Relaxed structures: RuZnO4

Films of RuZnO4 with (001) faces were cut to different thicknesses. Each has the bulk's composition, and bare surfaces. Indices refer to the conventional cell of the ordered crystal (P2/c). The in-plane lattice was held at the bulk's, and all atoms relaxed.

RuZnO4 (P2/c), relaxed in PBEsol (Quantum ESPRESSO):
{"group": "P2/c", "cell": {"a": 4.479, "b": 5.631, "c": 4.998, "beta": 92.06}, "sites": [["O", "4g", 0.2368, 0.1274, 0.1029], ["O", "4g", 0.2817, 0.3934, 0.5645], ["Ru", "2f", 0.5, 0.339, 0.25], ["Zn", "2e", 0, 0.1658, 0.75]]}

The (001) surface of RuZnO4 (P2/c), 5.0 Å film, relaxed in r2SCAN (VASP):
12
Lattice="4.5084 0 0 0 5.6256 0 0 0 17.3518" pbc="T T F"
O 1.16 2.891 6.557
O 1.16 5.547 6.557
Ru 1.75 1.406 7.266
O 3.485 1.406 7.673
Zn 0.364 4.219 7.727
O 3.056 4.219 8.342
O 1.275 1.406 9.01
Zn 3.967 1.406 9.624
O 0.847 4.219 9.679
Ru 2.582 4.219 10.086
O 3.172 0.078 10.795
O 3.172 2.735 10.795

The (001) surface of RuZnO4 (P2/c), 5.0 Å film, relaxed in PBEsol (Quantum ESPRESSO):
12
Lattice="4.4787 0 0 0 5.6313 0 0 0 17.3518" pbc="T T F"
O 1.14 2.896 6.554
O 1.14 5.551 6.554
Ru 1.728 1.408 7.256
O 3.46 1.408 7.659
Zn 0.373 4.224 7.744
O 3.033 4.223 8.35
O 1.27 1.408 9.002
Zn 3.93 1.408 9.608
O 0.842 4.223 9.693
Ru 2.575 4.223 10.096
O 3.162 0.08 10.798
O 3.162 2.735 10.798

The (001) surface of RuZnO4 (P2/c), 7.5 Å film, relaxed in r2SCAN (VASP):
18
Lattice="4.5084 0 0 0 5.6256 0 0 0 19.8515" pbc="T T F"
O 1.664 2.923 6.16
O 1.151 0.307 6.754
Ru 1.97 1.809 7.398
Zn 4.37 4.833 7.667
O 3.388 0.942 8.054
O 3.082 3.557 8.311
O 1.095 2.342 8.945
O 0.932 5.101 9.331
Zn 4.376 1.134 9.926
Ru 2.121 3.855 9.926
O 3.311 5.101 10.521
O 3.148 2.342 10.906
O 1.161 3.557 11.54
O 0.855 0.942 11.798
Zn 4.381 4.833 12.184
Ru 2.273 1.809 12.454
O 3.092 0.307 13.097
O 2.578 2.923 13.691

The (001) surface of RuZnO4 (P2/c), 7.5 Å film, relaxed in PBEsol (Quantum ESPRESSO):
18
Lattice="4.4787 0 0 0 5.6313 0 0 0 19.8515" pbc="T T F"
O 1.827 2.857 6.057
O 1.152 0.327 6.805
Ru 1.989 1.843 7.396
Zn 4.311 4.86 7.671
O 3.379 0.953 8.091
O 3.035 3.566 8.267
O 1.098 2.357 8.946
O 0.915 5.079 9.334
Zn 4.347 1.138 9.926
Ru 2.107 3.849 9.926
O 3.3 5.079 10.518
O 3.117 2.357 10.906
O 1.179 3.566 11.585
O 0.836 0.953 11.761
Zn 4.383 4.86 12.181
Ru 2.226 1.843 12.455
O 3.063 0.327 13.046
O 2.388 2.857 13.794

The (001) surface of RuZnO4 (P2/c), 10.0 Å film, relaxed in r2SCAN (VASP):
24
Lattice="4.5084 0 0 0 5.6256 0 0 0 22.3512" pbc="T T F"
O 1.252 2.993 6.492
O 1.125 0.238 6.652
Ru 1.909 1.674 7.417
Zn 0.008 4.549 7.483
O 3.356 0.792 8
O 3.161 3.426 8.258
O 1.117 2.06 9.041
O 0.958 4.752 9.26
Zn 4.286 0.892 9.919
Ru 2.222 3.677 9.875
O 3.331 4.912 10.645
O 3.017 2.206 10.782
O 1.138 3.42 11.569
O 0.824 0.714 11.707
Zn 4.377 4.734 12.432
Ru 1.932 1.949 12.476
O 3.196 0.873 13.091
O 3.037 3.565 13.31
O 0.993 2.2 14.093
O 0.798 4.834 14.351
Zn 4.147 1.077 14.868
Ru 2.245 3.952 14.934
O 3.03 5.387 15.699
O 2.902 2.632 15.859

The (001) surface of RuZnO4 (P2/c), 10.0 Å film, relaxed in PBEsol (Quantum ESPRESSO):
24
Lattice="4.4787 0 0 0 5.6313 0 0 0 22.3512" pbc="T T F"
O 1.29 3.032 6.469
O 1.088 0.293 6.681
Ru 1.886 1.726 7.432
Zn 4.414 4.647 7.54
O 3.317 0.818 8.042
O 3.112 3.439 8.277
O 1.088 2.131 9.048
O 0.949 4.86 9.268
Zn 4.253 0.916 9.941
Ru 2.153 3.695 9.896
O 3.31 4.898 10.633
O 3.009 2.214 10.816
O 1.118 3.418 11.536
O 0.816 0.733 11.718
Zn 4.352 4.716 12.41
Ru 1.974 1.936 12.455
O 3.178 0.771 13.083
O 3.039 3.501 13.303
O 1.015 2.192 14.074
O 0.81 4.813 14.309
Zn 4.191 0.985 14.811
Ru 2.241 3.905 14.92
O 3.039 5.339 15.671
O 2.837 2.599 15.883
